Relaxed structures: V3Mn2Fe

Films of V3Mn2Fe were cut with (110) or (101) faces. Each has the bulk's composition, and bare surfaces. Indices refer to the conventional cell of the ordered crystal (P4/mmm). On the cubic axes of the simpler crystal in which Mn and Fe aren't told apart, (110) is of the type {110} and (101) is of the type {310}. The in-plane lattice was held at the bulk's, and all atoms relaxed.

The (110) surface of V3Mn2Fe (P4/mmm), 8.0 Å film, spin-polarized, relaxed in r2SCAN (doubtful):
24
Lattice="8.9694 0 0 0 4.2153 0 0 0 19.0208" pbc="T T F"
V 0 2.108 6.255
Mn 1.504 0 6.428
Mn 7.465 0 6.428
V 3.024 2.108 6.356
V 5.946 2.108 6.356
Fe 4.485 0 6.527
Mn 1.48 2.108 8.436
Mn 7.489 2.108 8.436
V 0 0 8.456
V 3.015 0 8.477
V 5.955 0 8.477
Fe 4.485 2.108 8.464
V 3.015 2.108 10.544
V 5.955 2.108 10.544
Mn 1.48 0 10.585
Fe 4.485 0 10.556
Mn 7.489 0 10.585
V 0 2.108 10.564
Fe 4.485 2.108 12.494
Mn 1.504 2.108 12.593
Mn 7.465 2.108 12.593
V 3.024 0 12.665
V 5.946 0 12.665
V 0 0 12.766

The (110) surface of V3Mn2Fe (P4/mmm), 8.0 Å film, spin-polarized, relaxed in PBEsol:
24
Lattice="8.4841 0 0 0 4.0142 0 0 0 19.0208" pbc="T T F"
V 0 2.007 6.49
V 2.818 2.007 6.471
V 5.666 2.007 6.471
Mn 1.424 0 6.643
Mn 7.06 0 6.643
Fe 4.242 0 6.701
V 0 0 8.484
V 2.812 0 8.482
V 5.672 0 8.482
Mn 1.427 2.007 8.496
Fe 4.242 2.007 8.519
Mn 7.057 2.007 8.496
Mn 1.427 0 10.524
Fe 4.242 0 10.502
Mn 7.057 0 10.524
V 0 2.007 10.537
V 2.812 2.007 10.539
V 5.672 2.007 10.539
Fe 4.242 2.007 12.319
Mn 1.424 2.007 12.378
Mn 7.06 2.007 12.378
V 0 0 12.53
V 2.818 0 12.55
V 5.666 0 12.55

The (101) surface of V3Mn2Fe (P4/mmm), 10.8 Å film, spin-polarized, relaxed in r2SCAN (doubtful):
24
Lattice="9.4516 0 0 0 2.9807 0 0 0 22.862" pbc="T T F"
V 5.568 0 6.345
Mn 1.062 1.49 6.267
V 8.47 0 7.123
Fe 3.806 1.49 7.316
Mn 6.588 1.49 8.131
V 1.908 0 8.159
Mn 9.404 1.49 9.03
V 4.677 0 9.104
V 7.539 0 9.999
Fe 2.803 1.49 10.053
V 0.947 0 10.956
Mn 5.668 1.49 10.977
V 3.748 0 11.906
Mn 8.479 1.49 11.885
Fe 1.892 1.49 12.809
V 6.608 0 12.863
V 0.019 0 13.757
Mn 4.743 1.49 13.832
V 2.788 0 14.703
Mn 7.559 1.49 14.73
Fe 0.89 1.49 15.546
V 5.677 0 15.739
V 8.579 0 16.517
Mn 3.633 1.49 16.595

The (101) surface of V3Mn2Fe (P4/mmm), 10.8 Å film, spin-polarized, relaxed in PBEsol:
24
Lattice="8.9464 0 0 0 2.8385 0 0 0 22.862" pbc="T T F"
V 5.239 0 6.615
Mn 0.889 1.419 6.737
V 8.073 0 7.338
Fe 3.743 1.419 7.467
V 1.766 0 8.184
Mn 6.263 1.419 8.276
V 4.47 0 9.226
Mn 8.929 1.419 9.199
V 7.15 0 10.075
Fe 2.672 1.419 10.101
V 0.873 0 10.949
Mn 5.347 1.419 10.998
V 3.572 0 11.912
Mn 8.043 1.419 11.864
V 6.24 0 12.787
Fe 1.772 1.419 12.761
V 8.92 0 13.635
Mn 4.462 1.419 13.663
Mn 7.128 1.419 14.586
V 2.678 0 14.678
Fe 0.702 1.419 15.395
V 5.318 0 15.524
Mn 3.555 1.419 16.125
V 8.151 0 16.247
